Relaxed structures: PbZrO3

Hydrostatic pressure was applied to PbZrO3. The atoms and the lattice relaxed at each pressure.

PbZrO3 (Pm-3m), at 4 GPa, relaxed in PBE (VASP):
{"group": "Pm-3m", "cell": {"a": 4.154}, "sites": [["O", "3d", 0, 0, 0.5], ["Pb", "1b", 0.5, 0.5, 0.5], ["Zr", "1a", 0, 0, 0]]}

PbZrO3 (Pm-3m), at 8 GPa, relaxed in PBE (VASP):
{"group": "Pm-3m", "cell": {"a": 4.123}, "sites": [["O", "3d", 0, 0, 0.5], ["Pb", "1b", 0.5, 0.5, 0.5], ["Zr", "1a", 0, 0, 0]]}

PbZrO3 (Pm-3m), at 12 GPa, relaxed in PBE (VASP):
{"group": "Pm-3m", "cell": {"a": 4.096}, "sites": [["O", "3d", 0, 0, 0.5], ["Pb", "1b", 0.5, 0.5, 0.5], ["Zr", "1a", 0, 0, 0]]}
